Relaxed structures: RbInTi2O6

In RbInTi2O6 at 4 GPa, every Rb atom was replaced by K or Cs. Each began in the structure of RbInTi2O6, and the atoms and the lattice relaxed at 4 GPa within its symmetry.

KInTi2O6 (I-42m), at 4 GPa, relaxed in PBE (VASP):
{"group": "I-42m", "cell": {"a": 5.4, "c": 7.787}, "sites": [["In", "2a", 0, 0, 0], ["K", "2b", 0, 0, 0.5], ["O", "4c", 0, 0.5, 0], ["O", "8i", 0.185, 0.185, 0.7843], ["Ti", "4d", 0, 0.5, 0.25]]}

CsInTi2O6 (I-42m), at 4 GPa, relaxed in PBE (VASP):
{"group": "I-42m", "cell": {"a": 5.56, "c": 7.881}, "sites": [["Cs", "2b", 0, 0, 0.5], ["In", "2a", 0, 0, 0], ["O", "4c", 0, 0.5, 0], ["O", "8i", 0.1903, 0.1903, 0.7929], ["Ti", "4d", 0, 0.5, 0.25]]}
